Monoclinic Cu4BiSb3S8 from first principles

This crystal was modelled from CuBiS2 (Pnma) by replacing 75% of the Bi by Sb in an ordered pattern.

Method
Our DFT code relaxed the cell in PBEsol, with our DFT code's soft PAW datasets, plane waves to 420 eV, Gaussian smearing of 0.02 eV. That geometry also served for the hybrid HSEsol (VASP). A copy was also relaxed with the machine-learned potential PET-OMAD-S.

Computing times, on virtual CPUs of a shared Intel Xeon (Granite Rapids) server
Method | k-points | One run
PBEsol (our DFT code) | 4×7×2 | 4.3 min on 1 CPU
r2SCAN (our DFT code) | 4×7×2 | 3.2 min on 1 CPU
HSEsol (VASP) | 2×4×1 | not given
PET-OMAD-S | n/a | under 1 s on 1 CPU
One run is the wall time to compute the 16-atom cell from scratch, at fixed geometry with those k-points, plus any analysis of its bands, orbitals and charges, which differs between methods.

The HSEsol k-mesh misses a band edge, which was reached by a step of 0.15 eV along the PBEsol bands. Spin-orbit coupling is left out of the properties listed below, though the crystal holds Bi. The formation energy's elemental references include the S8 molecule.

Structure
The crystal is monoclinic (Pm). Its primitive cell in POSCAR format:
Cu4BiSb3S8
1.0
6.0458 0 0.0003
0 3.7912 0
0.0008 0 14.154
S Cu Sb Bi
8 4 3 1
Direct
0.1212 0.75 0.8236
0.8791 0.25 0.1766
0.6225 0.75 0.6784
0.3804 0.25 0.3178
0.6249 0.25 0.9033
0.8626 0.75 0.4049
0.1241 0.25 0.6008
0.3758 0.75 0.0947
0.7525 0.25 0.3267
0.2516 0.25 0.1683
0.2495 0.75 0.6732
0.7476 0.75 0.8293
0.2242 0.25 0.941
0.777 0.75 0.0589
0.7263 0.25 0.5607
0.2806 0.75 0.4419

Stability
At 0 K, PET-OMAD-S finds no imaginary vibration in a supercell of 64 atoms.

Properties
Property | Method and value
Band gap (eV) | PBEsol gives 0.53, HSEsol gives 1.33
Formation energy (eV/atom) | PBEsol gives −0.306, PET-OMAD-S gives −0.304
Volume per atom (Å³) | PBEsol gives 20.28, PET-OMAD-S gives 20.29
Bulk modulus (GPa) | PET-OMAD-S gives 59

In PBEsol the gap is indirect; the valence edge is mainly S p and Cu d.